Computed properties of Ag2ZnSiS4 (P-3m1)

Ag2ZnSiS4 was derived from Ag2ZnSiO4 (P-3m1; itself made from CuGaO2 by substitution) by replacing O by S.

The geometry is from PBE+D3(BJ) (VASP, 520 eV cutoff) under symmetry constraints.

Computing times, on virtual CPUs of a shared server
Method | k-points | One run
PBE+D3(BJ) (VASP) | 12×12×2 | 3.1 min on 1 CPU
One run is the wall time to compute the 8-atom cell from scratch, at fixed geometry with those k-points, plus any analysis of its bands, orbitals and charges, which differs between methods.

The cell's proportions changed by 27% as it relaxed. The density of states is a broadened average over interpolated bands, and can be 20% or more from the value at the Fermi level itself. The formation energy's elemental references include the S8 molecule.

The crystal is trigonal (P-3m1). Its primitive cell in JSON:
{"lattice_angstrom": [[3.4425, 0.0, 0.0], [-1.7213, 2.9813, 0.0], [0.0, 0.0, 14.669]], "species": ["S", "S", "S", "S", "Si", "Zn", "Ag", "Ag"], "fractional": [[0.3333, 0.6667, 0.4136], [0.6667, 0.3333, 0.9061], [0.3333, 0.6667, 0.0939], [0.6667, 0.3333, 0.5864], [0.0, 0.0, 0.5], [0.0, 0.0, 0.0], [0.6667, 0.3333, 0.748], [0.3333, 0.6667, 0.252]]}

Method | Formation energy (eV/atom) | Volume per atom (Å³) | Density of states at E_F (states/eV per atom)
PBE+D3(BJ) | −0.261 | 18.82 | 0.40

It has no band gap in PBE+D3(BJ), and the states at the Fermi level are mainly S p.